Relaxed structures: Pt2CuAl3

In Pt2CuAl3, one Al atom in 12 (next to 4 Pt) was replaced by Cd, Sn or Pb. All runs used one cell of 24 atoms, in which the atoms and the lattice relaxed.

Cd substituting for Al (next to 4 Pt) in Pt2CuAl3 (P-4m2), 1 in 12, relaxed in r2SCAN:
24
Lattice="4.1916 4.1884 0 -4.1916 4.1884 0 0 -4.1884 11.6436" pbc="T T T"
Pt 2.096 2.109 0.017
Pt 2.096 6.268 0.017
Al 0 2.094 1.389
Cu -2.096 4.188 1.435
Al 0 6.283 1.389
Cu 2.096 4.188 1.459
Pt 0.011 0 2.894
Pt -0.011 4.188 2.894
Al 2.096 4.188 4.24
Al 0 2.094 4.335
Al -2.096 4.188 4.279
Al 0 6.283 4.335
Pt -2.096 1.999 5.739
Pt 2.096 2.19 5.739
Al -2.096 0 7.276
Cd 2.096 0 7.286
Al 0 -2.094 7.354
Al 0 2.094 7.354
Pt -0.11 0 8.806
Pt 0.11 4.188 8.806
Cu 0 -2.094 10.225
Cu 0 2.094 10.225
Al -2.096 0 10.318
Al 2.096 0 10.269

Cd substituting for Al (next to 4 Pt) in Pt2CuAl3 (P-4m2), 1 in 12, relaxed in PBEsol:
24
Lattice="4.1824 4.1767 0 -4.1824 4.1767 0 0 -4.1767 11.6085" pbc="T T T"
Pt 2.091 2.107 0.016
Pt 2.091 6.246 0.016
Al 0 2.088 1.378
Cu -2.091 4.177 1.426
Al 0 6.265 1.378
Cu 2.091 4.177 1.456
Pt 0.015 0 2.881
Pt -0.015 4.177 2.881
Al 2.091 4.177 4.216
Al 0 2.088 4.322
Al -2.091 4.177 4.273
Al 0 6.265 4.322
Pt -2.091 1.994 5.724
Pt 2.091 2.183 5.724
Al 0 -2.088 7.338
Al -2.091 0 7.256
Cd 2.091 0 7.266
Al 0 2.088 7.338
Pt -0.109 0 8.782
Pt 0.109 4.177 8.782
Cu 0 -2.088 10.196
Al 2.091 0 10.228
Cu 0 2.088 10.196
Al -2.091 0 10.297

Sn substituting for Al (next to 4 Pt) in Pt2CuAl3 (P-4m2), 1 in 12, relaxed in r2SCAN:
24
Lattice="4.1834 4.1967 0 -4.1834 4.1967 0 0 -4.1967 11.6743" pbc="T T T"
Pt -2.092 2.094 0.023
Pt 2.092 2.103 0.023
Al 0 2.098 1.392
Cu -2.092 4.197 1.431
Al 0 6.295 1.392
Cu 2.092 4.197 1.46
Pt 0.007 0 2.9
Pt -0.007 4.197 2.9
Al 0 2.098 4.339
Al -2.092 4.197 4.256
Al 2.092 4.197 4.285
Al 0 6.295 4.339
Pt -2.092 2.039 5.776
Pt 2.092 2.158 5.776
Al -2.092 0 7.287
Sn 2.092 0 7.298
Al 0 -2.098 7.374
Al 0 2.098 7.374
Pt -0.075 0 8.808
Pt 0.075 4.197 8.808
Cu 0 -2.098 10.25
Cu 0 2.098 10.25
Al -2.092 0 10.329
Al 2.092 0 10.346

Sn substituting for Al (next to 4 Pt) in Pt2CuAl3 (P-4m2), 1 in 12, relaxed in PBEsol:
24
Lattice="4.1759 4.1871 0 -4.1759 4.1871 0 0 -4.1871 11.6393" pbc="T T T"
Pt -2.088 2.088 0.022
Pt 2.088 2.099 0.022
Al 0 2.094 1.382
Cu -2.088 4.187 1.426
Al 0 6.281 1.382
Cu 2.088 4.187 1.454
Pt 0.007 0 2.886
Pt -0.007 4.187 2.886
Al -2.088 4.187 4.24
Al 0 2.094 4.326
Al 2.088 4.187 4.262
Al 0 6.281 4.326
Pt -2.088 2.034 5.759
Pt 2.088 2.153 5.759
Al -2.088 0 7.267
Sn 2.088 0 7.277
Al 0 -2.094 7.359
Al 0 2.094 7.359
Pt -0.074 0 8.787
Pt 0.074 4.187 8.787
Cu 0 -2.094 10.221
Cu 0 2.094 10.221
Al -2.088 0 10.306
Al 2.088 0 10.314

Pb substituting for Al (next to 4 Pt) in Pt2CuAl3 (P-4m2), 1 in 12, relaxed in r2SCAN:
24
Lattice="4.2068 4.2121 0 -4.2068 4.2121 0 0 -4.2121 11.677" pbc="T T T"
Pt -2.103 2.1 0.032
Pt 2.103 2.112 0.032
Al 0 2.106 1.388
Cu -2.103 4.212 1.432
Al 0 6.318 1.388
Cu 2.103 4.212 1.464
Pt 0.008 0 2.891
Pt -0.008 4.212 2.891
Al -2.103 4.212 4.223
Al 0 2.106 4.33
Al 2.103 4.212 4.25
Al 0 6.318 4.33
Pt -2.103 2.007 5.739
Pt 2.103 2.205 5.739
Al -2.103 0 7.287
Pb 2.103 0 7.306
Al 0 -2.106 7.384
Al 0 2.106 7.384
Pt -0.123 0 8.843
Pt 0.123 4.212 8.843
Cu 0 -2.106 10.265
Cu 0 2.106 10.265
Al -2.103 0 10.361
Al 2.103 0 10.378

Pb substituting for Al (next to 4 Pt) in Pt2CuAl3 (P-4m2), 1 in 12, relaxed in PBEsol:
24
Lattice="4.1991 4.2025 0 -4.1991 4.2025 0 0 -4.2025 11.6385" pbc="T T T"
Pt -2.1 2.094 0.031
Pt 2.1 2.109 0.031
Al 0 2.101 1.378
Cu -2.1 4.202 1.426
Al 0 6.304 1.378
Cu 2.1 4.202 1.458
Pt 0.009 0 2.876
Pt -0.009 4.202 2.876
Al -2.1 4.202 4.21
Al 2.1 4.202 4.224
Al 0 2.101 4.316
Al 0 6.304 4.316
Pt -2.1 2.002 5.721
Pt 2.1 2.201 5.721
Al -2.1 0 7.265
Pb 2.1 0 7.282
Al 0 -2.101 7.368
Al 0 2.101 7.368
Pt -0.122 0 8.819
Pt 0.122 4.202 8.819
Cu 0 -2.101 10.234
Cu 0 2.101 10.234
Al -2.1 0 10.337
Al 2.1 0 10.338
